Relaxed structures: NbNO

Biaxial strain was applied to NbNO in the (001) plane. Positive strain is tensile. The atoms and the rest of the lattice relaxed, so that the only stress is the imposed one.

NbNO (P21/c), -1.5% biaxial strain in the (001) plane, relaxed in PBEsol (VASP):
{"group": "P2_1/c", "cell": {"a": 4.878, "b": 4.941, "c": 5.218, "beta": 99.22}, "sites": [["N", "4e", 0.4373, 0.7445, 0.9779], ["Nb", "4e", 0.295, 0.048, 0.2182], ["O", "4e", 0.0612, 0.1784, 0.8499]]}

NbNO (P21/c), +1.5% biaxial strain in the (001) plane, relaxed in PBEsol (VASP):
{"group": "P2_1/c", "cell": {"a": 5.027, "b": 5.091, "c": 5.123, "beta": 100.74}, "sites": [["N", "4e", 0.4445, 0.7454, 0.9776], ["Nb", "4e", 0.2932, 0.0495, 0.2184], ["O", "4e", 0.0621, 0.1737, 0.8457]]}

NbNO (P21/c), +3% biaxial strain in the (001) plane, relaxed in PBEsol (VASP):
{"group": "P2_1/c", "cell": {"a": 5.102, "b": 5.167, "c": 5.082, "beta": 101.57}, "sites": [["N", "4e", 0.4479, 0.7453, 0.9772], ["Nb", "4e", 0.2924, 0.0504, 0.2181], ["O", "4e", 0.0628, 0.1705, 0.8434]]}

NbNO (P21/c), +3% biaxial strain in the (001) plane, other dimensions held, relaxed in PBEsol (VASP):
{"group": "P2_1/c", "cell": {"a": 5.101, "b": 5.167, "c": 5.174, "beta": 100.28}, "sites": [["N", "4e", 0.4506, 0.7442, 0.9729], ["Nb", "4e", 0.2923, 0.0522, 0.2205], ["O", "4e", 0.0622, 0.1762, 0.8502]]}
